Relaxed structures: HgZnS2

In HgZnS2, one S atom in 16 (site 1 of 2) was replaced by P, Cl or As. All runs used one cell of 32 atoms, in which the atoms and the lattice relaxed.

HgZnS2 (Pna21), relaxed in r2SCAN:
{"group": "Pna2_1", "cell": {"a": 6.877, "b": 8.0, "c": 6.548}, "sites": [["Hg", "4a", 0.0874, 0.1244, 0.9994], ["S", "4a", 0.0667, 0.6099, 0.6458], ["S", "4a", 0.0977, 0.1398, 0.6088], ["Zn", "4a", 0.078, 0.6258, 0.0023]]}

HgZnS2 (Pna21), relaxed in r2SCAN+rVV10:
{"group": "Pna2_1", "cell": {"a": 6.839, "b": 7.96, "c": 6.522}, "sites": [["Hg", "4a", 0.0874, 0.1245, 0.9989], ["S", "4a", 0.0665, 0.6099, 0.6461], ["S", "4a", 0.0975, 0.1398, 0.6089], ["Zn", "4a", 0.0781, 0.6258, 0.0022]]}

P substituting for S (site 1 of 2) in HgZnS2 (Pna21), 1 in 16, relaxed in r2SCAN:
32
Lattice="-6.8561 0.0199 -6.5656 6.8675 -0.0095 -6.5775 0.0227 -7.9844 -6.5652" pbc="T T T"
Zn -0.507 -4.997 -16.454
S 0.696 -6.871 -15.713
Hg 4.039 -4.947 -13.187
Hg 0.624 -6.973 -13.147
Hg -2.792 -4.965 -13.137
Zn 0.56 -2.973 -13.111
S 2.79 -2.86 -12.38
S -0.655 -1.093 -12.393
S -3.867 -7.085 -12.185
S 3.007 -7.085 -12.186
S -0.429 -4.863 -12.149
Hg -4.2 -2.992 -9.857
Zn 2.912 -6.992 -9.846
Zn -3.94 -6.949 -9.845
Zn -0.511 -5 -9.825
Hg 2.884 -2.972 -9.818
Hg -0.61 -1.008 -9.844
S 0.684 -6.883 -9.16
S -2.739 -5.071 -9.152
S 4.123 -5.119 -9.139
S 0.488 -3.111 -8.892
S -2.973 -0.871 -8.904
S 3.917 -0.834 -8.905
P -6.41 -3.146 -8.835
Hg 0.62 -6.999 -6.616
Zn 0.556 -2.966 -6.555
Zn -2.886 -0.986 -6.566
Zn 3.983 -0.978 -6.573
S 2.8 -2.867 -5.872
S -0.664 -1.091 -5.86
S -0.444 -4.875 -5.643
Hg -0.512 -1.162 -3.256

P substituting for S (site 1 of 2) in HgZnS2 (Pna21), 1 in 16, relaxed in PBEsol:
32
Lattice="-6.8172 0.0149 -6.5166 6.8247 -0.0059 -6.5244 0.0158 -7.9106 -6.515" pbc="T T T"
Zn -0.52 -4.948 -16.33
S 0.683 -6.806 -15.586
Hg 4.01 -4.903 -13.082
Hg 0.617 -6.905 -13.045
Hg -2.78 -4.92 -13.037
Zn 0.553 -2.947 -13.01
S 2.769 -2.839 -12.28
S -0.654 -1.08 -12.292
S -3.855 -7.018 -12.098
S 2.975 -7.015 -12.097
S -0.44 -4.823 -12.059
Zn -3.926 -6.884 -9.771
Zn 2.883 -6.927 -9.769
Hg -4.167 -2.959 -9.771
Hg -0.601 -0.994 -9.766
Zn -0.516 -4.959 -9.747
Hg 2.858 -2.948 -9.743
S 0.67 -6.833 -9.082
S 4.088 -5.069 -9.063
S -2.731 -5.02 -9.078
P -6.375 -3.117 -8.775
S 0.487 -3.081 -8.828
S -2.947 -0.871 -8.843
S 3.896 -0.832 -8.842
Hg 0.614 -6.936 -6.559
Zn 0.555 -2.94 -6.503
Zn -2.871 -0.983 -6.519
Zn 3.959 -0.972 -6.521
S 2.781 -2.844 -5.816
S -0.66 -1.076 -5.814
S -0.453 -4.836 -5.607
Hg -0.528 -1.14 -3.245

P substituting for S (site 1 of 2) in HgZnS2 (Pna21), 1 in 16, relaxed in r2SCAN+rVV10:
32
Lattice="-6.817 0.0206 -6.5392 6.8302 -0.0081 -6.5532 0.0232 -7.941 -6.5386" pbc="T T T"
Zn -0.505 -4.971 -16.393
S 0.693 -6.834 -15.652
Hg 0.625 -6.928 -13.102
Hg -2.772 -4.937 -13.089
Hg 4.015 -4.915 -13.141
Zn 0.56 -2.954 -13.056
S 2.777 -2.841 -12.326
S -0.647 -1.084 -12.341
S -3.843 -7.044 -12.135
S 2.994 -7.043 -12.136
S -0.423 -4.835 -12.096
Zn 2.894 -6.956 -9.808
Zn -3.918 -6.907 -9.808
Zn -0.507 -4.974 -9.784
Hg -4.18 -2.973 -9.823
Hg 2.874 -2.954 -9.777
Hg -0.604 -1.007 -9.806
S 0.677 -6.852 -9.125
S 4.099 -5.094 -9.103
S -2.725 -5.037 -9.116
S 0.49 -3.097 -8.852
S -2.957 -0.868 -8.867
S 3.899 -0.823 -8.87
P -6.378 -3.133 -8.794
Hg 0.616 -6.96 -6.595
Zn 0.556 -2.948 -6.526
Zn -2.871 -0.98 -6.541
Zn 3.965 -0.969 -6.548
S 2.789 -2.849 -5.848
S -0.658 -1.08 -5.838
S -0.441 -4.849 -5.619
Hg -0.512 -1.16 -3.255

Cl substituting for S (site 1 of 2) in HgZnS2 (Pna21), 1 in 16, relaxed in r2SCAN:
32
Lattice="-6.909 0.0046 -6.612 6.9076 0.0086 -6.6105 -0.0031 -8.0555 -6.6032" pbc="T T T"
Zn -0.595 -5.13 -16.549
S 0.676 -6.909 -15.796
Hg 0.616 -7.036 -13.229
Hg -2.863 -5.063 -13.247
Hg 4.052 -5.045 -13.196
Zn 0.518 -3.016 -13.048
S 2.77 -2.904 -12.522
S -0.69 -1.12 -12.496
S -3.907 -7.184 -12.233
S 2.992 -7.187 -12.248
S -0.481 -4.925 -12.223
Hg -3.689 -3.013 -10.05
Zn -4.01 -7.055 -9.9
Zn 2.92 -7.036 -9.92
Zn -0.525 -5.024 -9.87
Hg 2.826 -3.036 -9.942
Hg -0.595 -0.985 -9.901
S -2.772 -5.196 -9.165
S 4.122 -5.154 -9.199
S 0.709 -6.883 -9.146
Cl -6.506 -3.187 -8.883
S 0.445 -3.129 -8.929
S -3.018 -0.855 -8.936
S 3.888 -0.895 -8.946
Hg 0.606 -7.067 -6.565
Zn 0.533 -3.027 -6.582
Zn -2.942 -1.021 -6.597
Zn 3.992 -1.013 -6.605
S 2.779 -2.909 -5.93
S -0.687 -1.132 -5.935
S -0.457 -4.907 -5.625
Hg -0.779 -0.635 -3.469

Cl substituting for S (site 1 of 2) in HgZnS2 (Pna21), 1 in 16, relaxed in PBEsol:
32
Lattice="-6.8623 0.004 -6.5579 6.8621 0.0074 -6.5577 -0.0021 -7.9843 -6.5508" pbc="T T T"
Zn -0.59 -5.084 -16.412
S 0.67 -6.859 -15.664
Hg 0.615 -6.976 -13.121
Hg -2.838 -5.019 -13.136
Hg 4.03 -5 -13.091
Zn 0.519 -2.989 -12.95
S 2.759 -2.886 -12.414
S -0.679 -1.103 -12.39
S 2.968 -7.117 -12.157
S -3.886 -7.114 -12.142
S -0.481 -4.889 -12.134
Hg -3.68 -2.984 -9.963
Hg 2.802 -3.009 -9.861
Zn -3.983 -6.994 -9.82
Zn 2.9 -6.97 -9.841
Zn -0.526 -4.983 -9.794
Hg -0.598 -0.978 -9.823
S 0.701 -6.832 -9.069
S -2.759 -5.144 -9.087
S 4.091 -5.099 -9.119
S 0.448 -3.098 -8.864
S -2.99 -0.851 -8.867
S 3.867 -0.895 -8.878
Cl -6.447 -3.146 -8.825
Hg 0.605 -7.002 -6.515
Zn 0.532 -3.001 -6.531
Zn -2.917 -1.013 -6.54
Zn 3.969 -1.005 -6.549
S 2.766 -2.89 -5.878
S -0.675 -1.117 -5.882
S -0.459 -4.87 -5.588
Hg -0.768 -0.65 -3.43

Cl substituting for S (site 1 of 2) in HgZnS2 (Pna21), 1 in 16, relaxed in r2SCAN+rVV10:
32
Lattice="-6.8672 0.0028 -6.5857 6.8643 0.0073 -6.5827 -0.004 -8.0122 -6.578" pbc="T T T"
Zn -0.589 -5.096 -16.482
S 0.671 -6.87 -15.729
Hg 0.605 -7.003 -13.176
Hg -2.853 -5.04 -13.196
Hg 4.029 -5.027 -13.146
Zn 0.514 -3.003 -13.001
S 2.755 -2.895 -12.476
S -0.687 -1.116 -12.445
S 2.971 -7.152 -12.196
S -3.883 -7.149 -12.18
S -0.482 -4.902 -12.175
Hg -3.682 -2.998 -10.004
Zn -3.984 -7.024 -9.858
Zn 2.903 -6.993 -9.88
Hg 2.802 -3.02 -9.912
Hg -0.597 -0.973 -9.865
Zn -0.527 -4.998 -9.834
S 4.097 -5.119 -9.161
S 0.706 -6.844 -9.106
S -2.759 -5.172 -9.127
Cl -6.461 -3.155 -8.854
S 0.436 -3.11 -8.897
S 3.864 -0.899 -8.906
S -3.004 -0.85 -8.895
Zn 0.531 -3.013 -6.564
Zn -2.92 -1.018 -6.57
Zn 3.965 -1.012 -6.577
Hg 0.601 -7.029 -6.542
S 2.761 -2.897 -5.904
S -0.679 -1.131 -5.909
S -0.452 -4.88 -5.602
Hg -0.762 -0.645 -3.448

As substituting for S (site 1 of 2) in HgZnS2 (Pna21), 1 in 16, relaxed in r2SCAN:
32
Lattice="-6.8742 0.0141 -6.5933 6.8823 -0.0009 -6.6018 0.0127 -7.9902 -6.5895" pbc="T T T"
Zn -0.565 -5.061 -16.58
S 0.691 -6.865 -15.776
Hg 4.023 -4.943 -13.251
Hg 0.629 -6.957 -13.204
Hg -2.795 -4.978 -13.188
Zn 0.561 -2.963 -13.05
S 2.806 -2.852 -12.402
S -0.667 -1.076 -12.413
S -3.886 -7.09 -12.231
S 3.003 -7.083 -12.231
S -0.444 -4.875 -12.168
Zn -3.958 -6.953 -9.889
Zn 2.902 -6.998 -9.888
Hg -4.178 -2.988 -9.94
Hg -0.615 -1.009 -9.852
Zn -0.521 -5.013 -9.843
Hg 2.901 -2.964 -9.832
S 0.683 -6.892 -9.185
S -2.751 -5.083 -9.185
S 4.117 -5.132 -9.171
S 0.491 -3.118 -8.928
S -2.985 -0.868 -8.938
S 3.923 -0.819 -8.935
As -6.447 -3.166 -8.839
Hg 0.621 -7.017 -6.643
Zn 0.559 -2.968 -6.589
Zn -2.904 -0.987 -6.597
Zn 3.995 -0.968 -6.601
S 2.809 -2.865 -5.921
S -0.666 -1.081 -5.924
S -0.458 -4.882 -5.692
Hg -0.54 -1.118 -3.342

As substituting for S (site 1 of 2) in HgZnS2 (Pna21), 1 in 16, relaxed in PBEsol:
32
Lattice="-6.8328 0.0074 -6.5428 6.8351 -0.0001 -6.5452 0.0055 -7.9247 -6.5396" pbc="T T T"
Zn -0.578 -5.021 -16.448
S 0.673 -6.815 -15.646
Hg 0.616 -6.902 -13.1
Hg -2.784 -4.942 -13.088
Hg 3.992 -4.909 -13.139
Zn 0.553 -2.942 -12.946
S 2.784 -2.838 -12.298
S -0.667 -1.067 -12.31
S -3.873 -7.033 -12.143
S 2.969 -7.024 -12.14
S -0.455 -4.843 -12.078
Hg -4.139 -2.962 -9.853
Zn -3.945 -6.899 -9.814
Zn 2.871 -6.942 -9.809
Zn -0.527 -4.976 -9.763
Hg 2.871 -2.946 -9.754
Hg -0.608 -0.998 -9.773
S 0.666 -6.847 -9.107
S 4.076 -5.088 -9.093
S -2.745 -5.039 -9.111
S 0.487 -3.092 -8.861
S -2.961 -0.872 -8.874
S 3.897 -0.822 -8.869
As -6.411 -3.145 -8.778
Hg 0.614 -6.96 -6.585
Zn 0.555 -2.946 -6.533
Zn -2.887 -0.985 -6.547
Zn 3.968 -0.965 -6.547
S 2.789 -2.847 -5.864
S -0.662 -1.07 -5.872
S -0.467 -4.849 -5.657
Hg -0.55 -1.093 -3.319

As substituting for S (site 1 of 2) in HgZnS2 (Pna21), 1 in 16, relaxed in r2SCAN+rVV10:
32
Lattice="-6.8297 0.0197 -6.5673 6.841 -0.0033 -6.5792 0.019 -7.9485 -6.5633" pbc="T T T"
Zn -0.551 -5.034 -16.523
S 0.691 -6.832 -15.717
Hg 0.634 -6.913 -13.16
Hg 3.999 -4.912 -13.206
Hg -2.768 -4.953 -13.143
Zn 0.562 -2.942 -12.997
S -0.658 -1.065 -12.36
S 2.795 -2.835 -12.348
S -3.854 -7.049 -12.181
S 2.995 -7.045 -12.182
S -0.433 -4.847 -12.116
Zn 2.888 -6.964 -9.852
Zn -3.93 -6.912 -9.852
Hg -4.15 -2.968 -9.916
Zn -0.514 -4.986 -9.802
Hg 2.894 -2.946 -9.79
Hg -0.611 -1.009 -9.812
S 0.681 -6.859 -9.152
S 4.099 -5.107 -9.136
S -2.734 -5.046 -9.15
S 0.494 -3.102 -8.89
S -2.973 -0.864 -8.901
S 3.906 -0.807 -8.901
As -6.404 -3.148 -8.797
Hg 0.621 -6.981 -6.624
Zn 0.559 -2.95 -6.561
Zn -2.886 -0.979 -6.571
Zn 3.976 -0.959 -6.579
S 2.8 -2.851 -5.903
S -0.659 -1.07 -5.901
S -0.451 -4.856 -5.672
Hg -0.532 -1.119 -3.335
